Crystal record: Mg2Hg8SeS7Te2 (C2)

Mg2Hg8SeS7Te2 was built from MgCd4S4Te (I-4m2; itself made from CdS by substitution) by replacing Cd by Hg, then replacing 12.5% of the S by Se in an ordered pattern.

The geometry is from r2SCAN (VASP, 450 eV cutoff) under symmetry constraints. Single-point runs followed with the hybrid HSE06 (VASP).

Computing times, on virtual CPUs of a shared Intel Xeon server
Method | k-points | One run
r2SCAN (VASP) | 4×4×4 | not given
r2SCAN (GPAW) | 4×4×4 | 20 min on 8 CPUs
MS1 (VASP) | 4×4×4 | not given
PBE0 (VASP) | 2×2×2 | not given
HSE06 (VASP) | 2×2×2 | not given
One run is the wall time to compute the 20-atom cell from scratch, at fixed geometry with those k-points, plus any analysis of its bands, orbitals and charges, which differs between methods.

Spin-orbit coupling is left out of the properties listed below, though the crystal holds Hg and Te. The formation energy's elemental references include the S8 molecule.

The crystal is monoclinic, C2 (No. 5), with a = 6.075 Å, b = 29.699 Å, c = 6.075 Å, β = 90.1°. Its sites are Mg 4c (0.250, 0.2489, 0.251); Se 2b (0, 0.3913, 1/2); S 2a (0, 0.8883, 0), 2b (0, 0.6125, 1/2), 2a (0, 0.1095, 0), 2b (0, 0.2077, 1/2), 2a (0, 0.7080, 0), 2b (0, 0.7903, 1/2), 2a (0, 0.2898, 0); Hg 4c (0.250, 0.8384, 0.249), 4c (0.264, 0.4409, 0.237), 4c (0.257, 0.0621, 0.257), 4c (0.255, 0.6595, 0.244); Te 2b (0, 0.0015, 1/2), 2a (0, 0.5015, 0).

At 0 K, the machine-learned potential SevenNet-0+D3(BJ) finds a vibration that is very soft or unstable. Its r2SCAN energy of mixing from MgHg4S4Te and MgHg4Se4Te in the I-4m2 structure is −5 meV/atom.

Band gap (eV): r2SCAN gives 0.00, HSE06 gives 0.34
Formation energy (eV/atom): r2SCAN gives −0.467
Volume per atom (Å³): r2SCAN gives 27.40

It has no band gap in r2SCAN. In GPAW, r2SCAN gives a formation energy of −0.513 eV/atom. PBE0 typically makes a semiconductor's gap 0.5 eV too wide. The hybrid PBE0 in the program VASP disagrees on the band gap, giving 0.88 eV.